SnC5Si2 (I-4)

SnC5Si2 was built from SnGe5Si2 (I-4; itself made from Ge by substitution) by replacing Ge by C.

Method
VASP relaxed the cell in r2SCAN, with PBE PAW potentials (C, Si, Sn_d), a 520 eV cutoff, Gaussian smearing of 0.02 eV. That geometry also served for the hybrid HSE06 (VASP). A copy was also relaxed with PBEsol (GPAW).

Computing times, on virtual CPUs of a shared Intel Xeon server
Method | k-points | One run
r2SCAN (VASP) | 6×6×6 | not given
r2SCAN (GPAW) | 6×6×6 | 2.3 min on 2 CPUs
PBEsol (GPAW) | 6×6×6 | 56 s on 2 CPUs
revTPSS (VASP) | 6×6×6 | not given
OFR2 (VASP) | 6×6×6 | not given
HSE06 (VASP) | 4×4×4 | not given
RPA@r2SCAN (VASP) | n/a | not given
One run is the wall time to compute the 8-atom cell from scratch, at fixed geometry with those k-points, plus any analysis of its bands, orbitals and charges, which differs between methods. The RPA's time for a cell covers about twenty starts of its program, on the primitive cell and several k-meshes, which count as one run.

The formation energy's elemental references include diamond-cubic C. The hardness isn't simulated, but is estimated as 0.151 times the shear modulus, by Teter's empirical rule. In tests on known covalent crystals, that was typically within 20% of the measured hardness, and at times 50% off. It leaves out the hardening of real samples by alloying, dopants and other defects.

Structure
{"space_group": "I-4 (No. 82)", "abc_angstrom": [4.349, 4.349, 8.683], "angles": [90, 90, 90], "sites": [["Si", "2a", 0, 0, 0], ["Si", "2c", 0, 0.5, 0.25], ["C", "8g", 0.3043, 0.2419, 0.3568], ["C", "2d", 0.5, 0, 0.25], ["Sn", "2b", 0, 0, 0.5]]}

Properties
Property | r2SCAN | HSE06 | PBEsol
Band gap (eV) | 1.22 | 1.78 | 0.84
Formation energy (eV/atom) | 0.472 | n/a | 0.490
Volume per atom (Å³) | 10.27 | n/a | 10.20
Bulk modulus (GPa) | 224 | n/a | 224
Vickers hardness estimate (GPa) | 27.8 | n/a | 26.0

In r2SCAN the gap is direct; the valence edge is mainly C p.

Stability
At 0 K, PBEsol finds no imaginary vibration at the zone centre. In r2SCAN it is unstable against its elements. The RPA's numerical error is about 5 meV per atom in a crystal with a clear gap and 15 in one without, or at times three times that, so it doesn't resolve smaller differences. In RPA@r2SCAN (VASP), at the r2SCAN geometry, this crystal's formation energy from the elements is 0.447 eV/atom.